Relaxed structures: K2FeO6I

One point defect at a time was put into K2FeO6I: O vacancy; Fe vacancy. The perfect cell has 40 atoms. Its lattice was held, and the atoms relaxed.

K2FeO6I (Fm-3m), spin-polarized, not the ground state, relaxed in r2SCAN:
{"group": "Fm-3m", "cell": {"a": 7.847}, "sites": [["Fe", "4a", 0, 0, 0], ["I", "4b", 0, 0, 0.5], ["K", "8c", 0.25, 0.25, 0.25], ["O", "24e", 0, 0, 0.2596]]}

K2FeO6I (Fm-3m), spin-polarized, not the ground state, relaxed in PBEsol:
{"group": "Fm-3m", "cell": {"a": 7.849}, "sites": [["Fe", "4a", 0, 0, 0], ["I", "4b", 0, 0, 0.5], ["K", "8c", 0.25, 0.25, 0.25], ["O", "24e", 0, 0, 0.2572]]}

K2FeO6I (Fm-3m), spin-polarized, not the ground state, relaxed in r2SCAN+rVV10:
{"group": "Fm-3m", "cell": {"a": 7.82}, "sites": [["Fe", "4a", 0, 0, 0], ["I", "4b", 0, 0, 0.5], ["K", "8c", 0.25, 0.25, 0.25], ["O", "24e", 0, 0, 0.2592]]}

A neutral O vacancy in K2FeO6I (Fm-3m), 40-atom cell, spin-polarized, not the ground state, relaxed in r2SCAN:
{"group": "P4mm", "cell": {"a": 7.847, "c": 7.847}, "sites": [["Fe", "1a", 0, 0, 0.9996], ["Fe", "1b", 0.5, 0.5, 0.9656], ["Fe", "2c", 0, 0.5, 0.5007], ["I", "1a", 0, 0, 0.5013], ["I", "1b", 0.5, 0.5, 0.4873], ["I", "2c", 0, 0.5, 0.0022], ["K", "4d", 0.2465, 0.2465, 0.252], ["K", "4d", 0.2484, 0.2484, 0.7478], ["O", "1a", 0, 0, 0.259], ["O", "1a", 0, 0, 0.744], ["O", "1b", 0.5, 0.5, 0.7281], ["O", "2c", 0, 0.5, 0.2394], ["O", "2c", 0, 0.5, 0.7656], ["O", "4e", 0, 0.2389, 0.5015], ["O", "4e", 0, 0.2599, 0.0018], ["O", "4f", 0.2465, 0.5, 0.007], ["O", "4f", 0.2485, 0.5, 0.5004]]}

A neutral O vacancy in K2FeO6I (Fm-3m), 40-atom cell, spin-polarized, not the ground state, relaxed in PBEsol:
{"group": "P4mm", "cell": {"a": 7.849, "c": 7.849}, "sites": [["Fe", "1a", 0, 0, 0.9995], ["Fe", "1b", 0.5, 0.5, 0.9736], ["Fe", "2c", 0, 0.5, 0.501], ["I", "1a", 0, 0, 0.5018], ["I", "1b", 0.5, 0.5, 0.4949], ["I", "2c", 0, 0.5, 0.0024], ["K", "4d", 0.2449, 0.2449, 0.251], ["K", "4d", 0.2477, 0.2477, 0.7492], ["O", "1a", 0, 0, 0.2572], ["O", "1a", 0, 0, 0.7464], ["O", "1b", 0.5, 0.5, 0.7327], ["O", "2c", 0, 0.5, 0.244], ["O", "2c", 0, 0.5, 0.7602], ["O", "4e", 0, 0.2434, 0.5021], ["O", "4e", 0, 0.2565, 0.0011], ["O", "4f", 0.2452, 0.5, 0.4949], ["O", "4f", 0.2511, 0.5, 0.007]]}

A neutral O vacancy in K2FeO6I (Fm-3m), 40-atom cell, spin-polarized, not the ground state, relaxed in r2SCAN+rVV10:
{"group": "P4mm", "cell": {"a": 7.82, "c": 7.82}, "sites": [["Fe", "1a", 0, 0, 0.9997], ["Fe", "1b", 0.5, 0.5, 0.9658], ["Fe", "2c", 0, 0.5, 0.5008], ["I", "1a", 0, 0, 0.5014], ["I", "1b", 0.5, 0.5, 0.4858], ["I", "2c", 0, 0.5, 0.0023], ["K", "4d", 0.2466, 0.2466, 0.252], ["K", "4d", 0.2487, 0.2487, 0.7477], ["O", "1a", 0, 0, 0.2587], ["O", "1a", 0, 0, 0.7443], ["O", "1b", 0.5, 0.5, 0.7279], ["O", "2c", 0, 0.5, 0.24], ["O", "2c", 0, 0.5, 0.7651], ["O", "4e", 0, 0.2394, 0.5015], ["O", "4e", 0, 0.2595, 0.0017], ["O", "4f", 0.2467, 0.5, 0.0073], ["O", "4f", 0.2485, 0.5, 0.5004]]}

A neutral Fe vacancy in K2FeO6I (Fm-3m), 40-atom cell, spin-polarized, not the ground state, relaxed in r2SCAN:
{"group": "Pm-3m", "cell": {"a": 7.847}, "sites": [["Fe", "3c", 0, 0.5, 0.5], ["I", "1b", 0.5, 0.5, 0.5], ["I", "3d", 0, 0, 0.5], ["K", "8g", 0.2454, 0.2454, 0.2454], ["O", "6e", 0, 0, 0.2695], ["O", "6f", 0.2602, 0.5, 0.5], ["O", "12h", 0, 0.2438, 0.5]]}

A neutral Fe vacancy in K2FeO6I (Fm-3m), 40-atom cell, spin-polarized, not the ground state, relaxed in PBEsol:
{"group": "Pm-3m", "cell": {"a": 7.849}, "sites": [["Fe", "3c", 0, 0.5, 0.5], ["I", "1b", 0.5, 0.5, 0.5], ["I", "3d", 0, 0, 0.5], ["K", "8g", 0.2448, 0.2448, 0.2448], ["O", "6e", 0, 0, 0.269], ["O", "6f", 0.2577, 0.5, 0.5], ["O", "12h", 0, 0.2506, 0.5]]}

A neutral Fe vacancy in K2FeO6I (Fm-3m), 40-atom cell, spin-polarized, not the ground state, relaxed in r2SCAN+rVV10:
{"group": "Pm-3m", "cell": {"a": 7.82}, "sites": [["Fe", "3c", 0, 0.5, 0.5], ["I", "1b", 0.5, 0.5, 0.5], ["I", "3d", 0, 0, 0.5], ["K", "8g", 0.2455, 0.2455, 0.2455], ["O", "6e", 0, 0, 0.2684], ["O", "6f", 0.2597, 0.5, 0.5], ["O", "12h", 0, 0.244, 0.5]]}
